Relaxed structures: Y2Sc3N5

One point defect at a time was put into Y2Sc3N5: N vacancy (next to 2 Sc and 4 Y); N-on-Sc antisite (site 2 of 2). The perfect cell has 30 atoms. Its lattice was held, and the atoms relaxed.

Y2Sc3N5 (C2/m), relaxed in r2SCAN (VASP):
{"group": "C2/m", "cell": {"a": 10.953, "b": 3.309, "c": 8.118, "beta": 119.61}, "sites": [["N", "2d", 0, 0.5, 0.5], ["N", "4i", 0.1045, 0, 0.9085], ["N", "4i", 0.1994, 0.5, 0.2848], ["Sc", "2b", 0, 0.5, 0], ["Sc", "4i", 0.2059, 0.5, 0.8101], ["Y", "4i", 0.0972, 0, 0.3956]]}

A neutral N vacancy (next to 2 Sc and 4 Y) in Y2Sc3N5 (C2/m), 30-atom cell, relaxed in r2SCAN (VASP):
{"group": "C2/m", "cell": {"a": 10.953, "b": 9.927, "c": 8.118, "beta": 119.61}, "sites": [["N", "4h", 0, 0.1686, 0.5], ["N", "4i", 0.103, 0, 0.9073], ["N", "4i", 0.1991, 0.5, 0.2866], ["N", "8j", 0.1049, 0.3344, 0.9068], ["N", "8j", 0.1995, 0.1678, 0.2863], ["Sc", "2b", 0, 0.5, 0], ["Sc", "4g", 0, 0.1671, 0], ["Sc", "4i", 0.2139, 0.5, 0.8255], ["Sc", "8j", 0.2036, 0.1684, 0.8067], ["Y", "4i", 0.0992, 0, 0.3978], ["Y", "8j", 0.0984, 0.3306, 0.3912]]}

A neutral N vacancy (next to 2 Sc and 4 Y) in Y2Sc3N5 (C2/m), 30-atom cell, relaxed in PBEsol (Quantum ESPRESSO):
{"group": "C2/m", "cell": {"a": 10.851, "b": 9.837, "c": 8.043, "beta": 119.6}, "sites": [["N", "4h", 0, 0.1686, 0.5], ["N", "4i", 0.1031, 0, 0.9078], ["N", "4i", 0.1994, 0.5, 0.286], ["N", "8j", 0.1051, 0.3346, 0.9067], ["N", "8j", 0.1995, 0.1682, 0.2859], ["Sc", "2b", 0, 0.5, 0], ["Sc", "4g", 0, 0.167, 0], ["Sc", "4i", 0.2138, 0.5, 0.8262], ["Sc", "8j", 0.2029, 0.1683, 0.8063], ["Y", "4i", 0.0999, 0, 0.398], ["Y", "8j", 0.0985, 0.3305, 0.3907]]}

A neutral N-on-Sc antisite (site 2 of 2) in Y2Sc3N5 (C2/m), 30-atom cell, relaxed in r2SCAN (VASP):
30
Lattice="-5.4765 -4.9636 0.0107 -5.4765 4.9636 0.0107 3.9966 0 -7.0656" pbc="T T T"
Sc -1.596 0.032 -7.053
Sc -1.673 -3.238 -6.958
N -3.06 -1.674 -6.426
N 2.364 0.16 -6.334
N -3.186 1.479 -6.339
Sc 0.946 -1.73 -5.77
Sc 0.877 1.674 -5.787
Sc -4.486 -0.031 -5.473
N -5.981 1.627 -5.053
N -0.497 0.011 -5.03
N -5.833 -1.65 -4.832
Y -2.029 1.697 -4.375
Y -7.505 -0.026 -4.271
Y -2.044 -1.676 -4.249
N -3.528 0.013 -3.556
N -3.461 -3.354 -3.354
N -3.478 3.297 -3.42
Y 0.417 -0.018 -2.931
Y -4.953 -1.681 -2.725
Y -4.98 1.665 -2.691
N -1.136 -1.653 -2.176
N -1.026 1.621 -1.969
N -6.55 -0.006 -1.931
Sc -7.903 -1.823 -1.41
Sc -7.856 1.765 -1.356
Sc -2.44 -0.034 -1.287
N -3.856 1.517 -0.709
N -3.947 -1.706 -0.596
N -9.565 -0.105 -0.579
N -4.844 4.045 -0.213

A neutral N-on-Sc antisite (site 2 of 2) in Y2Sc3N5 (C2/m), 30-atom cell, relaxed in PBEsol (Quantum ESPRESSO):
30
Lattice="-5.4256 -4.9185 0.0106 -5.4256 4.9185 0.0106 3.9595 0 -7.0009" pbc="T T T"
Sc -1.579 0.021 -6.986
Sc -1.654 -3.216 -6.904
N -3.031 -1.658 -6.368
N 2.347 0.158 -6.281
N -3.154 1.469 -6.28
Sc 0.938 -1.715 -5.711
Sc 0.879 1.655 -5.728
Sc -4.444 -0.033 -5.434
N -0.485 0.008 -4.985
N -5.922 1.613 -5.006
N -5.771 -1.631 -4.797
Y -2.009 1.674 -4.33
Y -2.022 -1.663 -4.213
Y -7.434 -0.029 -4.235
N -3.494 0.014 -3.518
N -3.444 3.264 -3.387
N -3.429 -3.324 -3.327
Y 0.412 -0.023 -2.888
Y -4.918 -1.666 -2.702
Y -4.944 1.646 -2.668
N -1.133 -1.64 -2.147
N -1.023 1.606 -1.951
N -6.492 -0.006 -1.911
Sc -7.845 -1.802 -1.392
Sc -2.429 -0.037 -1.285
Sc -7.805 1.733 -1.341
N -3.82 1.506 -0.698
N -3.911 -1.685 -0.589
N -9.45 -0.072 -0.582
N -4.787 4.025 -0.213
